Relaxed structures: BaInCrF6

In BaInCrF6, one In atom in 6 was replaced by Zn, Cd or Hg. All runs used one cell of 54 atoms, in which the atoms and the lattice relaxed.

BaInCrF6 (P3m1), spin-polarized, relaxed in r2SCAN:
{"group": "P3m1", "cell": {"a": 5.756, "c": 4.661}, "sites": [["Ba", "1a", 0, 0, 0.0026], ["Cr", "1b", "1/3", "2/3", 0.3187], ["F", "3d", 0.017, 0.5085, 0.0882], ["F", "3d", 0.1678, 0.3357, 0.5302], ["In", "1c", "2/3", "1/3", 0.5398]]}

BaInCrF6 (P3m1), spin-polarized, relaxed in PBEsol:
{"group": "P3m1", "cell": {"a": 5.713, "c": 4.622}, "sites": [["Ba", "1a", 0, 0, 0.993], ["Cr", "1b", "1/3", "2/3", 0.683], ["F", "3d", 0.0155, 0.5077, 0.9146], ["F", "3d", 0.1669, 0.3338, 0.4703], ["In", "1c", "2/3", "1/3", 0.4529]]}

BaInCrF6 (P3m1), spin-polarized, relaxed in r2SCAN+rVV10:
{"group": "P3m1", "cell": {"a": 5.723, "c": 4.597}, "sites": [["Ba", "1a", 0, 0, 0.0086], ["Cr", "1b", "1/3", "2/3", 0.3161], ["F", "3d", 0.0158, 0.5079, 0.0827], ["F", "3d", 0.1672, 0.3343, 0.5305], ["In", "1c", "2/3", "1/3", 0.552]]}

BaInCrF6 (P3m1), spin-polarized, relaxed in HSE06:
{"group": "P3m1", "cell": {"a": 5.795, "c": 4.741}, "sites": [["Ba", "1a", 0, 0, 0.9915], ["Cr", "1b", "1/3", "2/3", 0.3204], ["F", "3d", 0.0201, 0.51, 0.0937], ["F", "3d", 0.1695, 0.339, 0.5296], ["In", "1c", "2/3", "1/3", 0.5345]]}

Zn substituting for In in BaInCrF6 (P3m1), 1 in 6, spin-polarized, relaxed in r2SCAN (doubtful: the result may have an error that comes from the set-up or the analysis):
{"group": "P31m", "cell": {"a": 9.953, "c": 9.354}, "sites": [["Ba", "3c", 0, 0.6579, 0.5002], ["Ba", "3c", 0, 0.6764, 0.0025], ["Cr", "3c", 0, 0.33, 0.3365], ["Cr", "3c", 0, 0.3343, 0.8393], ["F", "3c", 0, 0.1644, 0.446], ["F", "3c", 0, 0.1754, 0.9533], ["F", "3c", 0, 0.4973, 0.2361], ["F", "3c", 0, 0.4996, 0.7343], ["F", "6d", 0.1572, 0.4845, 0.4553], ["F", "6d", 0.1588, 0.4925, 0.9545], ["F", "6d", 0.1646, 0.3332, 0.7331], ["F", "6d", 0.1673, 0.3353, 0.2319], ["In", "1a", 0, 0, 0.7347], ["In", "2b", "1/3", "2/3", 0.2247], ["In", "2b", "1/3", "2/3", 0.7376], ["Zn", "1a", 0, 0, 0.2984]]}

Zn substituting for In in BaInCrF6 (P3m1), 1 in 6, spin-polarized, relaxed in PBEsol (doubtful: the result may have an error that comes from the set-up or the analysis):
{"group": "P31m", "cell": {"a": 9.881, "c": 9.272}, "sites": [["Ba", "3c", 0, 0.6574, 0.498], ["Ba", "3c", 0, 0.6776, 0.0003], ["Cr", "3c", 0, 0.3301, 0.3374], ["Cr", "3c", 0, 0.3343, 0.84], ["F", "3c", 0, 0.1648, 0.4489], ["F", "3c", 0, 0.175, 0.9551], ["F", "3c", 0, 0.4981, 0.2359], ["F", "3c", 0, 0.5004, 0.7339], ["F", "6d", 0.1583, 0.4861, 0.4562], ["F", "6d", 0.1594, 0.4932, 0.9559], ["F", "6d", 0.1654, 0.333, 0.7332], ["F", "6d", 0.1665, 0.8321, 0.2325], ["In", "1a", 0, 0, 0.7301], ["In", "2b", "1/3", "2/3", 0.2208], ["In", "2b", "1/3", "2/3", 0.7341], ["Zn", "1a", 0, 0, 0.2959]]}

Zn substituting for In in BaInCrF6 (P3m1), 1 in 6, spin-polarized, relaxed in r2SCAN+rVV10 (doubtful: the result may have an error that comes from the set-up or the analysis):
{"group": "P31m", "cell": {"a": 9.899, "c": 9.204}, "sites": [["Ba", "3c", 0, 0.6595, 0.4962], ["Ba", "3c", 0, 0.6752, 0.9986], ["Cr", "3c", 0, 0.3302, 0.3377], ["Cr", "3c", 0, 0.3346, 0.8407], ["F", "3c", 0, 0.1638, 0.4485], ["F", "3c", 0, 0.175, 0.9558], ["F", "3c", 0, 0.4977, 0.2348], ["F", "3c", 0, 0.5012, 0.7349], ["F", "6d", 0.1575, 0.4857, 0.4581], ["F", "6d", 0.1594, 0.4932, 0.9576], ["F", "6d", 0.1652, 0.3337, 0.7325], ["F", "6d", 0.1665, 0.8318, 0.2325], ["In", "1a", 0, 0, 0.733], ["In", "2b", "1/3", "2/3", 0.2185], ["In", "2b", "1/3", "2/3", 0.7302], ["Zn", "1a", 0, 0, 0.2947]]}

Zn substituting for In in BaInCrF6 (P3m1), 1 in 6, spin-polarized, relaxed in HSE06 (doubtful: the result may have an error that comes from the set-up or the analysis):
{"group": "P31m", "cell": {"a": 10.021, "c": 9.565}, "sites": [["Ba", "3c", 0, 0.3162, 0.9892], ["Ba", "3c", 0, 0.3472, 0.4915], ["Cr", "3c", 0, 0.6669, 0.1623], ["Cr", "3c", 0, 0.6703, 0.664], ["F", "3c", 0, 0.503, 0.7599], ["F", "3c", 0, 0.5042, 0.2669], ["F", "3c", 0, 0.8237, 0.0496], ["F", "3c", 0, 0.8349, 0.558], ["F", "6d", 0.1564, 0.6754, 0.5469], ["F", "6d", 0.1576, 0.6682, 0.0494], ["F", "6d", 0.1625, 0.831, 0.2669], ["F", "6d", 0.1643, 0.8284, 0.7696], ["In", "1a", 0, 0, 0.2726], ["In", "2b", "1/3", "2/3", 0.2545], ["In", "2b", "1/3", "2/3", 0.774], ["Zn", "1a", 0, 0, 0.6986]]}

Cd substituting for In in BaInCrF6 (P3m1), 1 in 6, spin-polarized, relaxed in r2SCAN:
{"group": "P3", "cell": {"a": 9.951, "c": 9.341}, "sites": [["Ba", "3d", 0.0046, 0.6666, 0.0005], ["Ba", "3d", 0.3332, 0.3301, 0.5002], ["Cd", "1b", "1/3", "2/3", 0.2556], ["Cr", "3d", 0.0022, 0.3354, 0.3391], ["Cr", "3d", 0.3333, 0.0005, 0.8406], ["F", "3d", 0, 0.4985, 0.7346], ["F", "3d", 0.0019, 0.5008, 0.2341], ["F", "3d", 0.0031, 0.1781, 0.4551], ["F", "3d", 0.1576, 0.4911, 0.9557], ["F", "3d", 0.1628, 0.4962, 0.4524], ["F", "3d", 0.1653, 0.3336, 0.7346], ["F", "3d", 0.1676, 0.3354, 0.234], ["F", "3d", 0.1746, 0.0003, 0.9555], ["F", "3d", 0.3332, 0.164, 0.235], ["F", "3d", 0.3332, 0.1659, 0.7347], ["F", "3d", 0.4914, 0.1553, 0.4551], ["F", "3d", 0.4919, 0.1592, 0.9556], ["In", "1a", 0, 0, 0.2288], ["In", "1a", 0, 0, 0.7345], ["In", "1b", "1/3", "2/3", 0.7324], ["In", "1c", "2/3", "1/3", 0.229], ["In", "1c", "2/3", "1/3", 0.7344]]}

Cd substituting for In in BaInCrF6 (P3m1), 1 in 6, spin-polarized, relaxed in PBEsol:
{"group": "P3", "cell": {"a": 9.879, "c": 9.25}, "sites": [["Ba", "3d", 0.0001, 0.6637, 0.4976], ["Ba", "3d", 0.3286, 0.3286, 0.9978], ["Cd", "1a", 0, 0, 0.2496], ["Cr", "3d", 0, 0.3312, 0.3401], ["Cr", "3d", 0, 0.3338, 0.8417], ["F", "3d", 0, 0.5002, 0.7348], ["F", "3d", 0.0001, 0.4985, 0.2354], ["F", "3d", 0.1592, 0.4892, 0.4567], ["F", "3d", 0.1594, 0.4932, 0.9574], ["F", "3d", 0.1648, 0.8337, 0.2341], ["F", "3d", 0.1661, 0.333, 0.7351], ["F", "3d", 0.17, 0, 0.4544], ["F", "3d", 0.1748, 0, 0.9579], ["F", "3d", 0.3313, 0.1665, 0.2341], ["F", "3d", 0.3331, 0.1661, 0.7351], ["F", "3d", 0.4893, 0.159, 0.4566], ["F", "3d", 0.4932, 0.1594, 0.9574], ["In", "1a", 0, 0, 0.7281], ["In", "1b", "1/3", "2/3", 0.2244], ["In", "1b", "1/3", "2/3", 0.7301], ["In", "1c", "2/3", "1/3", 0.2247], ["In", "1c", "2/3", "1/3", 0.73]]}

Cd substituting for In in BaInCrF6 (P3m1), 1 in 6, spin-polarized, relaxed in r2SCAN+rVV10:
{"group": "P3", "cell": {"a": 9.895, "c": 9.196}, "sites": [["Ba", "3d", 0.0001, 0.3292, 0.0035], ["Ba", "3d", 0.3361, 0.0001, 0.5037], ["Cd", "1a", 0, 0, 0.7513], ["Cr", "3d", 0.0001, 0.6688, 0.6595], ["Cr", "3d", 0.334, 0.3339, 0.1578], ["F", "3d", 0.0002, 0.8305, 0.5451], ["F", "3d", 0.1587, 0.6695, 0.5419], ["F", "3d", 0.1592, 0.6661, 0.0412], ["F", "3d", 0.1649, 0.3311, 0.7661], ["F", "3d", 0.1659, 0.8325, 0.2653], ["F", "3d", 0.1751, 0.1748, 0.0411], ["F", "3d", 0.3311, 0.1648, 0.7659], ["F", "3d", 0.3333, 0.1675, 0.2656], ["F", "3d", 0.4892, 0.3306, 0.5418], ["F", "3d", 0.4931, 0.3335, 0.0413], ["F", "3d", 0.4982, 0.4981, 0.7652], ["F", "3d", 0.4996, 0.0001, 0.2649], ["In", "1a", 0, 0, 0.2726], ["In", "1b", "1/3", "2/3", 0.2724], ["In", "1b", "1/3", "2/3", 0.7777], ["In", "1c", "2/3", "1/3", 0.2727], ["In", "1c", "2/3", "1/3", 0.778]]}

Hg substituting for In in BaInCrF6 (P3m1), 1 in 6, spin-polarized, relaxed in r2SCAN:
{"group": "P31m", "cell": {"a": 9.952, "c": 9.317}, "sites": [["Ba", "3c", 0, 0.3305, 0.5017], ["Ba", "3c", 0, 0.3323, 0.0005], ["Cr", "3c", 0, 0.6664, 0.6596], ["Cr", "3c", 0, 0.6668, 0.1588], ["F", "3c", 0, 0.5007, 0.7657], ["F", "3c", 0, 0.5014, 0.2648], ["F", "3c", 0, 0.8229, 0.5431], ["F", "3c", 0, 0.8266, 0.0447], ["F", "6d", 0.1583, 0.6673, 0.0434], ["F", "6d", 0.1586, 0.6657, 0.5452], ["F", "6d", 0.164, 0.8323, 0.7656], ["F", "6d", 0.1655, 0.8322, 0.2651], ["Hg", "1a", 0, 0, 0.7726], ["In", "1a", 0, 0, 0.2675], ["In", "2b", "1/3", "2/3", 0.2701], ["In", "2b", "1/3", "2/3", 0.7681]]}

Hg substituting for In in BaInCrF6 (P3m1), 1 in 6, spin-polarized, relaxed in PBEsol:
{"group": "P31m", "cell": {"a": 9.893, "c": 9.282}, "sites": [["Ba", "3c", 0, 0.3254, 0.5041], ["Ba", "3c", 0, 0.3284, 0.9988], ["Cr", "3c", 0, 0.6606, 0.6563], ["Cr", "3c", 0, 0.6645, 0.1602], ["F", "3c", 0, 0.4974, 0.7665], ["F", "3c", 0, 0.4982, 0.264], ["F", "3c", 0, 0.8145, 0.5373], ["F", "3c", 0, 0.8263, 0.0502], ["F", "6d", 0.1574, 0.6568, 0.5431], ["F", "6d", 0.1584, 0.667, 0.0434], ["F", "6d", 0.1656, 0.8305, 0.2668], ["F", "6d", 0.1663, 0.8246, 0.7613], ["Hg", "1a", 0, 0, 0.7864], ["In", "1a", 0, 0, 0.2682], ["In", "2b", "1/3", "2/3", 0.2747], ["In", "2b", "1/3", "2/3", 0.7722]]}

Hg substituting for In in BaInCrF6 (P3m1), 1 in 6, spin-polarized, relaxed in r2SCAN+rVV10:
{"group": "P31m", "cell": {"a": 9.891, "c": 9.178}, "sites": [["Ba", "3c", 0, 0.3322, 0.0042], ["Ba", "3c", 0, 0.3327, 0.5051], ["Cr", "3c", 0, 0.667, 0.1571], ["Cr", "3c", 0, 0.6684, 0.6588], ["F", "3c", 0, 0.5011, 0.2653], ["F", "3c", 0, 0.5017, 0.7662], ["F", "3c", 0, 0.8263, 0.5402], ["F", "3c", 0, 0.8263, 0.0395], ["F", "6d", 0.1592, 0.6668, 0.0406], ["F", "6d", 0.1593, 0.6679, 0.5423], ["F", "6d", 0.1652, 0.3316, 0.7661], ["F", "6d", 0.1662, 0.8334, 0.2647], ["Hg", "1a", 0, 0, 0.7773], ["In", "1a", 0, 0, 0.2773], ["In", "2b", "1/3", "2/3", 0.2758], ["In", "2b", "1/3", "2/3", 0.7756]]}
